Relaxed structures: Nb2N3

Films of Nb2N3 with (10-10) faces were cut to different thicknesses. Each has the bulk's composition, and bare surfaces. The in-plane lattice was held at the bulk's, and all atoms relaxed.

Nb2N3 (P-3m1), relaxed in r2SCAN:
{"group": "P-3m1", "cell": {"a": 3.026, "c": 6.59}, "sites": [["N", "1b", 0, 0, 0.5], ["N", "2c", 0, 0, 0.1049], ["Nb", "2d", "1/3", "2/3", 0.7035]]}

The (10-10) surface of Nb2N3 (P-3m1), 5.2 Å film, relaxed in PBEsol:
10
Lattice="3.0064 0 0 0 6.5574 0 0 0 17.3395" pbc="T T F"
Nb 0 4.527 6.753
N 1.503 5.901 7.21
N 1.503 3.247 7.363
N 1.503 0.63 7.484
Nb 0 1.939 8.116
Nb 1.503 4.618 9.224
N 0 5.927 9.855
N 0 3.31 9.977
N 0 0.656 10.129
Nb 1.503 2.03 10.587

The (10-10) surface of Nb2N3 (P-3m1), 5.2 Å film, relaxed in r2SCAN:
10
Lattice="3.026 0 0 0 6.5904 0 0 0 17.3395" pbc="T T F"
Nb 0 4.552 6.748
N 1.513 5.923 7.199
N 1.513 3.265 7.363
N 1.513 0.629 7.46
Nb 0 1.931 8.105
Nb 1.513 4.659 9.235
N 0 5.961 9.879
N 0 3.325 9.976
N 0 0.667 10.141
Nb 1.513 2.038 10.591

The (10-10) surface of Nb2N3 (P-3m1), 7.8 Å film, relaxed in PBEsol:
15
Lattice="3.0064 0 0 0 6.5574 0 0 0 19.9432" pbc="T T F"
Nb 0 4.482 6.729
N 1.503 5.854 7.236
N 1.503 3.208 7.353
N 1.503 0.603 7.471
Nb 0 1.878 8.147
Nb 1.503 4.574 9.166
N 0 0.686 9.967
N 0 3.279 9.972
N 0 5.871 9.976
Nb 1.503 1.983 10.777
Nb 0 4.679 11.796
N 1.503 5.955 12.473
N 1.503 3.349 12.59
N 1.503 0.703 12.707
Nb 0 2.075 13.214

The (10-10) surface of Nb2N3 (P-3m1), 7.8 Å film, relaxed in r2SCAN:
15
Lattice="3.026 0 0 0 6.5904 0 0 0 19.9432" pbc="T T F"
Nb 0 4.504 6.717
N 1.513 5.875 7.21
N 1.513 3.225 7.348
N 1.513 0.597 7.44
Nb 0 1.866 8.13
Nb 1.513 4.607 9.17
N 0 0.692 9.965
N 0 3.295 9.972
N 0 5.899 9.978
Nb 1.513 1.984 10.773
Nb 0 4.724 11.813
N 1.513 5.993 12.503
N 1.513 3.365 12.596
N 1.513 0.715 12.733
Nb 0 2.086 13.226

The (10-10) surface of Nb2N3 (P-3m1), 10.4 Å film, relaxed in PBEsol:
20
Lattice="3.0064 0 0 0 6.5574 0 0 0 22.5469" pbc="T T F"
Nb 0 4.482 6.731
N 1.503 5.856 7.244
N 1.503 3.205 7.35
N 1.503 0.606 7.475
Nb 0 1.878 8.156
Nb 1.503 4.567 9.155
N 0 0.678 9.974
N 0 3.255 9.965
N 0 5.861 9.984
Nb 1.503 1.944 10.805
Nb 0 4.613 11.742
N 1.503 0.696 12.563
N 1.503 3.302 12.582
N 1.503 5.879 12.572
Nb 0 1.991 13.392
Nb 1.503 4.68 14.391
N 0 5.951 15.071
N 0 3.353 15.196
N 0 0.702 15.303
Nb 1.503 2.075 15.816

The (10-10) surface of Nb2N3 (P-3m1), 10.4 Å film, relaxed in r2SCAN:
20
Lattice="3.026 0 0 0 6.5904 0 0 0 22.5469" pbc="T T F"
Nb 0 4.502 6.712
N 1.513 5.877 7.206
N 1.513 3.221 7.337
N 1.513 0.6 7.438
Nb 0 1.864 8.132
Nb 1.513 4.598 9.153
N 0 0.682 9.964
N 0 3.271 9.957
N 0 5.889 9.976
Nb 1.513 1.943 10.799
Nb 0 4.648 11.748
N 1.513 0.702 12.571
N 1.513 3.32 12.59
N 1.513 5.908 12.583
Nb 0 1.993 13.394
Nb 1.513 4.726 14.415
N 0 5.991 15.109
N 0 3.37 15.21
N 0 0.714 15.341
Nb 1.513 2.088 15.835
